Crystal record: W2NbC3 (P-3m1)

W2NbC3 was derived from Ta2NbC3 (P-3m1; itself made from TaC by substitution) by replacing Ta by W.

PBE: plane-wave DFT, gave the structure
MACE-MPA-0: machine-learned potential, relaxed for itself

Computing times, on virtual CPUs of a shared Intel Xeon (Granite Rapids) server
Method | k-points | One run
PBE | 13×13×5 | 24 s on 1 CPU
r2SCAN+D3(BJ) | 13×13×5 | 16 s on 1 CPU
MACE-MPA-0 | n/a | under 1 s on 1 CPU
One run is the wall time to compute the 6-atom cell from scratch, at fixed geometry with those k-points, plus any analysis of its bands, orbitals and charges, which differs between methods.

A machine-learned potential finds that this structure, once disturbed, distorts and gains at least 13 meV per atom. The density of states is a broadened average over interpolated bands, and can be 20% or more from the value at the Fermi level itself. The formation energy's elemental references include diamond-cubic C.

Formation energy (eV/atom): PBE gives −0.074, MACE-MPA-0 gives −0.038
Volume per atom (Å³): PBE gives 10.74, MACE-MPA-0 gives 10.76
Density of states at E_F (states/eV per atom): PBE gives 0.43

It has no band gap in PBE.

At 0 K, MACE-MPA-0 finds it unstable, with imaginary vibration at the zone centre (down to 57i cm⁻¹).

The crystal is trigonal (P-3m1). Its primitive cell in POSCAR format:
W2NbC3
1.0
3.1186 0 0
-1.5593 2.7008 0
0 0 7.6477
C Nb W
3 1 2
Direct
0.3333 0.6667 0.1726
0 0 0.5
0.6667 0.3333 0.8274
0 0 0
0.3333 0.6667 0.6686
0.6667 0.3333 0.3314